Relaxed structures: Cu2HgSnS4

The Cu and Sn atoms of Cu2HgSnS4 were arranged in different patterns on the sites that they share. All patterns used one cell of 16 atoms with 6 of these sites, and the atoms and the lattice relaxed.

Cu2HgSnS4 (C2), relaxed in r2SCAN (VASP):
{"group": "C2", "cell": {"a": 7.831, "b": 11.134, "c": 5.537, "beta": 134.99}, "sites": [["Cu", "2a", 0, 0.4997, 0], ["Cu", "2b", 0, 0.2497, 0.5], ["Hg", "2a", 0, 0.0003, 0], ["S", "4c", 0.2174, 0.3713, 0.4569], ["S", "4c", 0.239, 0.6288, 0.0217], ["Sn", "2b", 0, 0.7502, 0.5]]}

Cu2HgSnS4 (started in C2), relaxed in PBEsol (VASP):
{"group": "I-4", "cell": {"a": 5.497, "c": 11.052}, "sites": [["Cu", "2a", 0, 0, 0], ["Cu", "2c", 0, 0.5, 0.25], ["Hg", "2b", 0, 0, 0.5], ["S", "8g", 0.2139, 0.2415, 0.1278], ["Sn", "2d", 0, 0.5, 0.75]]}

Cu2HgSnS4 (Aem2), relaxed in r2SCAN (VASP):
{"group": "Aem2", "cell": {"a": 7.901, "b": 7.903, "c": 11.051}, "sites": [["Cu", "4b", 0.5, 0, 0.0078], ["Cu", "4c", 0.2514, 0.25, 0.2456], ["Hg", "4c", 0.3139, 0.25, 0.7607], ["S", "4c", 0.0067, 0.25, 0.1308], ["S", "4c", 0.4651, 0.25, 0.1089], ["S", "8d", 0.2638, 0.0251, 0.3778], ["Sn", "4a", 0, 0, 0.4905]]}

Cu2HgSnS4 (Aem2), relaxed in PBEsol (VASP):
{"group": "Aem2", "cell": {"a": 7.85, "b": 7.843, "c": 10.947}, "sites": [["Cu", "4b", 0.5, 0, 0.0075], ["Cu", "4c", 0.2551, 0.25, 0.2469], ["Hg", "4c", 0.3005, 0.25, 0.7563], ["S", "4c", 0.0104, 0.25, 0.1348], ["S", "4c", 0.4678, 0.25, 0.1095], ["S", "8d", 0.2692, 0.0251, 0.3776], ["Sn", "4a", 0, 0, 0.4898]]}

Cu2HgSnS4 (Ama2), relaxed in r2SCAN (VASP):
{"group": "Ama2", "cell": {"a": 7.836, "b": 7.858, "c": 11.168}, "sites": [["Cu", "4a", 0, 0, 0.9943], ["Cu", "4b", 0.25, 0.262, 0.2493], ["Hg", "4b", 0.25, 0.1971, 0.7478], ["S", "4b", 0.25, 0.0149, 0.3663], ["S", "4b", 0.25, 0.4683, 0.3923], ["S", "8c", 0.0202, 0.2335, 0.1211], ["Sn", "4a", 0, 0, 0.5077]]}

Cu2HgSnS4 (Ama2), relaxed in PBEsol (VASP):
{"group": "Ama2", "cell": {"a": 7.772, "b": 7.832, "c": 11.019}, "sites": [["Cu", "4a", 0, 0, 0.9921], ["Cu", "4b", 0.25, 0.2598, 0.2488], ["Hg", "4b", 0.25, 0.2067, 0.7489], ["S", "4b", 0.25, 0.0156, 0.3648], ["S", "4b", 0.25, 0.469, 0.3894], ["S", "8c", 0.0206, 0.2265, 0.1224], ["Sn", "4a", 0, 0, 0.5113]]}
